Relaxed structures: LaSc2Ga2

In LaSc2Ga2, every Sc atom was replaced by Ti, Zr or Hf. Each began in the structure of LaSc2Ga2, and the atoms and the lattice relaxed within its symmetry.

LaSc2Ga2 (I4/mmm), relaxed in MS-PBEl (VASP):
{"group": "I4/mmm", "cell": {"a": 4.446, "c": 12.341}, "sites": [["Ga", "4e", 0, 0, 0.3989], ["La", "2a", 0, 0, 0], ["Sc", "4d", 0, 0.5, 0.25]]}

LaTi2Ga2 (I4/mmm), spin-polarized, relaxed in r2SCAN (our DFT code):
{"group": "I4/mmm", "cell": {"a": 4.192, "c": 12.193}, "sites": [["Ga", "4e", 0, 0, 0.3926], ["La", "2a", 0, 0, 0], ["Ti", "4d", 0, 0.5, 0.25]]}

LaTi2Ga2 (I4/mmm), spin-polarized, relaxed in PBEsol (our DFT code):
{"group": "I4/mmm", "cell": {"a": 4.131, "c": 12.046}, "sites": [["Ga", "4e", 0, 0, 0.3925], ["La", "2a", 0, 0, 0], ["Ti", "4d", 0, 0.5, 0.25]]}

LaTi2Ga2 (I4/mmm), spin-polarized, relaxed in MS-PBEl (VASP):
{"group": "I4/mmm", "cell": {"a": 4.178, "c": 12.256}, "sites": [["Ga", "4e", 0, 0, 0.3929], ["La", "2a", 0, 0, 0], ["Ti", "4d", 0, 0.5, 0.25]]}

LaZr2Ga2 (I4/mmm), relaxed in MS-PBEl (VASP):
{"group": "I4/mmm", "cell": {"a": 4.321, "c": 12.613}, "sites": [["Ga", "4e", 0, 0, 0.3995], ["La", "2a", 0, 0, 0], ["Zr", "4d", 0, 0.5, 0.25]]}

LaHf2Ga2 (I4/mmm), relaxed in PBEsol (our DFT code):
{"group": "I4/mmm", "cell": {"a": 4.263, "c": 12.35}, "sites": [["Ga", "4e", 0, 0, 0.3982], ["Hf", "4d", 0, 0.5, 0.25], ["La", "2a", 0, 0, 0]]}

LaHf2Ga2 (I4/mmm), relaxed in MS-PBEl (VASP):
{"group": "I4/mmm", "cell": {"a": 4.287, "c": 12.447}, "sites": [["Ga", "4e", 0, 0, 0.3982], ["Hf", "4d", 0, 0.5, 0.25], ["La", "2a", 0, 0, 0]]}

LaTi2Ga2 (I4/mmm), held on the lattice of LaSc2Ga2, spin-polarized, relaxed in r2SCAN (our DFT code):
{"group": "I4/mmm", "cell": {"a": 4.439, "c": 12.286}, "sites": [["Ga", "4e", 0, 0, 0.3888], ["La", "2a", 0, 0, 0], ["Ti", "4d", 0, 0.5, 0.25]]}

LaTi2Ga2 (I4/mmm), held on the lattice of LaSc2Ga2, spin-polarized, relaxed in PBEsol (our DFT code):
{"group": "I4/mmm", "cell": {"a": 4.38, "c": 12.169}, "sites": [["Ga", "4e", 0, 0, 0.3884], ["La", "2a", 0, 0, 0], ["Ti", "4d", 0, 0.5, 0.25]]}

LaTi2Ga2 (I4/mmm), held on the lattice of LaSc2Ga2, spin-polarized, relaxed in MS-PBEl (VASP):
{"group": "I4/mmm", "cell": {"a": 4.446, "c": 12.341}, "sites": [["Ga", "4e", 0, 0, 0.3867], ["La", "2a", 0, 0, 0], ["Ti", "4d", 0, 0.5, 0.25]]}
